Computed properties of Mg2Ti3Ga (P-3m1)

This crystal was built from Mg2Sc3Ga (P-3m1) by replacing Sc by Ti.

How was it computed?
Structure relaxed by r2SCAN in a DFT program. Relaxed separately: the hybrid HSE06.

Computing times, on virtual CPUs of a shared AMD EPYC server
Method | k-points | One run
r2SCAN | 9×9×6 | 40 s on 1 CPU
r2SCAN+rVV10+SOC | 9×9×6 | 81 s on 1 CPU
HSE06 | 7×7×5 | 63 s on 2 CPUs
PBEsol+DMFT (w2dynamics) | 10×10×8 | not given
One run is the wall time to compute the 6-atom cell from scratch, at fixed geometry with those k-points, plus any analysis of its bands, orbitals and charges, which differs between methods. DMFT's k-points and times are for primitive cells, which can have fewer atoms, and one run covers its bands and all the iterations of its loop.

A machine-learned potential finds that this structure, once disturbed, distorts and gains at least 31 meV per atom. The plasma energy is the unscreened one, from the bands' slopes on the Fermi surface, which was sampled on a fine grid of its own, and not on the k-mesh. It is not the plasmon's energy, which is shifted by transitions between bands. Among metals that have been measured, Drude fits to optical data mostly come within 10% of such values for simple and noble metals. They are up to about 40% lower for transition metals and their compounds, and lower still for strongly correlated ones. The mean over directions is a root mean square. The product ρλ of resistivity and mean free path follows from the Fermi surface alone, which was sampled on a fine grid of its own, and not on the k-mesh. It assumes one mean free path λ for all electrons, and gives neither ρ nor λ by itself. The smaller it is, the less resistivity a thin film's or wire's surfaces add. As a guide to real films it is rough: among metals that have been measured, fits to resistivity against thickness match it for some, and are larger for most, at times tenfold. The mean over directions is a harmonic one. HSE06 tends to make a metal's bands too wide and its moments too large, so a GGA is often nearer to measurement.

Where are the atoms?
The crystal is trigonal, P-3m1 (No. 164), with a = 4.608 Å, c = 5.664 Å. Its sites are Mg 2d (2/3, 1/3, 0.156); Ti 1a (0, 0, 0), 2d (1/3, 2/3, 0.345); Ga 1b (0, 0, 1/2).

What does the calculation predict?
Method | Formation energy (eV/atom) | Volume per atom (Å³) | Drude plasma energy (mean over directions), in eV | Resistivity times mean free path, ρλ (mean over directions), in 10⁻¹⁶ Ω m²
r2SCAN | −0.002 | 17.36 | 2.77 | 19.2
HSE06 | 0.016 | 17.27 | n/a | n/a

It has no band gap in r2SCAN, and the states at the Fermi level are mainly Ti d. It has none in HSE06 either. Dynamical mean-field theory (PBEsol+DMFT in w2dynamics; U = 3.7 eV and J = 0.57 eV on Ti d) describes the paramagnet at 600 K. Such results depend on U and J. The paramagnet is a Fermi liquid. It has a mass enhancement of 1.4 and no large unscreened d moment.

What is known of its stability?
At 0 K, PBEsol in a DFT program finds no imaginary vibration at the zone centre, though the machine-learned potential PET-OMat-S finds it unstable, with imaginary vibration in a supercell of 48 atoms (down to 41i cm⁻¹).